Orthorhombic Sc2RhCoGa4 from first principles

This crystal was modelled from Sc2IrCoGa4 (Amm2) by replacing Ir by Rh.

We optimised the atoms and lattice with plane-wave r2SCAN in VASP, keeping the symmetry. For comparison we relaxed it with the machine-learned potential MACE-MPA-0.

Computing times, on virtual CPUs of a shared Intel Xeon server
Method | k-points | One run
r2SCAN (VASP) | 6×11×11 | 3.9 min on 16 CPUs
MACE-MPA-0 | n/a | under 1 s on 1 CPU
One run is the wall time to compute the 8-atom cell from scratch, at fixed geometry with those k-points, plus any analysis of its bands, orbitals and charges, which differs between methods.

The properties listed below are for a state with no moment on Co. The density of states is a broadened average over interpolated bands, and can be 20% or more from the value at the Fermi level itself.

The crystal is orthorhombic, Amm2 (No. 38), with a = 6.554 Å, b = 4.088 Å, c = 9.523 Å. Its sites are Sc 2a (0, 0, 0.002), 2b (1/2, 0, 0.152); Co 2a (0, 0, 0.279); Ga 4c (0.191, 0, 0.712), 4c (0.292, 0, 0.436); Rh 2b (1/2, 0, 0.870).

Property | Method and value
Formation energy (eV/atom) | r2SCAN gives −0.667, MACE-MPA-0 gives −0.668
Volume per atom (Å³) | r2SCAN gives 15.95, MACE-MPA-0 gives 16.10
Bulk modulus (GPa) | MACE-MPA-0 gives 111
Density of states at E_F (states/eV per atom) | r2SCAN gives 0.65

It has no band gap in r2SCAN.

At 0 K, MACE-MPA-0 finds no imaginary vibration in a supercell of 64 atoms.